Tetragonal Ba2Zn7Al from first principles

The starting structure is a calculated one from the Alexandria database (agm003511051).

How was it computed?
We optimised the atoms and lattice with plane-wave r2SCAN in our DFT code, keeping the symmetry. For comparison we relaxed it with PBEsol (our DFT code), the machine-learned potential PET-MAD-S 1.6 and the hybrid HSEsol (our DFT code).

Computing times, on virtual CPUs of a shared AMD EPYC server
Method | k-points | One run
r2SCAN (our DFT code) | 8×8×3 | 82 s on 1 CPU
r2SCAN (VASP) | 8×8×3 | not given
PBEsol (our DFT code) | 8×8×3 | 48 s on 1 CPU
v2-sregTM (VASP) | 8×8×3 | not given
r2SCAN+SOC (our DFT code) | 8×8×3 | 2 min on 2 CPUs
HSEsol (our DFT code) | 8×8×3 | 91 s on 6 CPUs
HSE06 (our DFT code) | 8×8×3 | 74 s on 8 CPUs
PET-MAD-S 1.6 | n/a | under 1 s on 1 CPU
One run is the wall time to compute the 10-atom cell from scratch, at fixed geometry with those k-points, plus any analysis of its bands, orbitals and charges, which differs between methods.

HSEsol tends to make a metal's bands too wide and its moments too large, so a GGA is often nearer to measurement. HSEsol is HSE06's screened hybrid on PBEsol in place of PBE. The density of states is a broadened average over interpolated bands, and can be 20% or more from the value at the Fermi level itself. The k-mesh alone can make changes of about 3% in the density of states, so its trend here is hardly resolved.

Where are the atoms?
data_Ba2Zn7Al
_symmetry_space_group_name_H-M 'P-4m2'
_symmetry_Int_Tables_number 115
_cell_length_a 4.466
_cell_length_b 4.466
_cell_length_c 11.078
_cell_angle_alpha 90
_cell_angle_beta 90
_cell_angle_gamma 90
loop_
_atom_site_label
_atom_site_fract_x
_atom_site_fract_y
_atom_site_fract_z
Al1 0 0 0.5
Zn1 0 0 0
Zn2 0.5 0.5 0
Zn3 0.5 0.5 0.5
Zn4 0.5 0 0.3761
Zn5 0.5 0 0.1171
Ba1 0 0.5 0.2465

What does the calculation predict?
Formation energy (eV/atom): r2SCAN gives −0.205, PBEsol gives −0.173, PET-MAD-S 1.6 gives −0.229
Bulk modulus (GPa): PBEsol gives 50, PET-MAD-S 1.6 gives 43, HSEsol gives 47
Density of states within 0.4 eV of E_F (states/eV per atom): r2SCAN gives 0.57, PBEsol gives 0.63, HSEsol gives 0.53

What is known of its stability?
At 0 K, the hybrid HSE06 in our DFT code finds no imaginary vibration at the zone centre, though PET-MAD-S 1.6 finds a vibration that is very soft or unstable.